Computed properties of Y2RhCdAl4 (Amm2)

Y2RhCdAl4 was built from Y2RhAgAl4 (Amm2) by replacing Ag by Cd.

Structure relaxed by r2SCAN in our DFT code. Relaxed separately: PBEsol (our DFT code).

Computing times, on virtual CPUs of a shared AMD EPYC server
Method | k-points | One run
r2SCAN (our DFT code) | 5×9×9 | 98 s on 1 CPU
PBEsol (our DFT code) | 5×9×9 | 55 s on 1 CPU
MS2 (GPAW) | 5×9×9 | not given
HSE06 (our DFT code) | 4×7×7 | 83 s on 4 CPUs
PBEsol+DMFT (w2dynamics) | 8×8×6 | not given
One run is the wall time to compute the 8-atom cell from scratch, at fixed geometry with those k-points, plus any analysis of its bands, orbitals and charges, which differs between methods. DMFT's k-points and times are for primitive cells, which can have fewer atoms, and one run covers its bands and all the iterations of its loop.

The resistivity is only the part that phonons cause in a perfect, ordered crystal, by the Boltzmann equation with harmonic phonons and no thermal expansion. In tests, half of 74 compounds measured 1.1 to 2 times r2SCAN's value, or 1.2 to 2.1 times PBEsol's, in part from their defects. A quarter measured more, carbides often several times as much, and a few about a third less than was computed. The mean over directions is the inverse of the mean conductivity, and is near a polycrystal's value.

The crystal is orthorhombic (Amm2). Its primitive cell in extended XYZ format, in Å:
8
Lattice="6.9024 0 0 0 2.1931 5.1652 0 -2.1931 5.1652" pbc="T T T"
Al 1.279 0 7.273
Al 5.624 0 7.273
Al 2.006 0 4.491
Al 4.897 0 4.491
Y 0 0 10.29
Y 3.451 0 1.558
Rh 0 0 2.857
Cd 3.451 0 8.928

Property | Method and value
Formation energy (eV/atom) | r2SCAN gives −0.616, PBEsol gives −0.580
Volume per atom (Å³) | r2SCAN gives 19.55, PBEsol gives 19.14
Resistivity from phonons at 300 K (mean over directions), in μΩ cm | r2SCAN gives 40.0, PBEsol gives 39.1
Bulk modulus (GPa) | PBEsol gives 93

It has no band gap in r2SCAN. It has none in HSE06 either. Dynamical mean-field theory (PBEsol+DMFT in w2dynamics; U = 4.5 eV and J = 0.67 eV on Rh d) describes the paramagnet at 600 K. Such results depend on U and J. The paramagnet is a Fermi liquid. It has a mass enhancement of 1.0 and no large unscreened d moment.

At 0 K, r2SCAN finds no imaginary vibration in a supercell of 144 atoms.